Crystal record: AgCu2Sn (Amm2)

The starting structure is that of Cu3Sn (P6_3/mmc), with 1/3 of the Cu replaced by Ag in one ordered arrangement.

How was it computed?
VASP relaxed the cell in PBEsol, with PBE PAW potentials (Cu, Ag, Sn_d), a 500 eV cutoff, Gaussian smearing of 0.1 eV. A copy was also relaxed with the machine-learned potential SevenNet-0.

Computing times, on virtual CPUs of a shared server
Method | k-points | One run
PBEsol (VASP) | 9×8×8 | 1.7 min on 4 CPUs
r2SCAN (VASP) | 9×8×8 | 2.6 min on 12 CPUs
SevenNet-0 | n/a | under 1 s on 1 CPU
One run is the wall time to compute the 8-atom cell from scratch, at fixed geometry with those k-points, plus any analysis of its bands, orbitals and charges, which differs between methods.

The density of states is a broadened average over interpolated bands, and can be 20% or more from the value at the Fermi level itself. The k-mesh alone can make changes of about 3% in the density of states, so its trend here is hardly resolved.

Where are the atoms?
data_AgCu2Sn
_symmetry_space_group_name_H-M 'Amm2'
_symmetry_Int_Tables_number 38
_cell_length_a 4.374
_cell_length_b 5.664
_cell_length_c 9.957
_cell_angle_alpha 90
_cell_angle_beta 90
_cell_angle_gamma 90
loop_
_atom_site_label
_atom_site_fract_x
_atom_site_fract_y
_atom_site_fract_z
Cu1 0 0.2306 0.0828
Cu2 0.5 0 0.1579
Cu3 0 0 0.837
Ag1 0.5 0.2575 0.4239
Sn1 0.5 0 0.6687
Sn2 0 0 0.3231

What does the calculation predict?
Property | Method and value
Formation energy (eV/atom) | PBEsol gives 0.027, SevenNet-0 gives 0.038
Volume per atom (Å³) | PBEsol gives 15.42, SevenNet-0 gives 16.18
Bulk modulus (GPa) | SevenNet-0 gives 98
Density of states at E_F (states/eV per atom) | PBEsol gives 0.26

It has no band gap in PBEsol.

What is known of its stability?
At 0 K, SevenNet-0 finds a vibration that is very soft or unstable. In PBEsol it is unstable against its elements.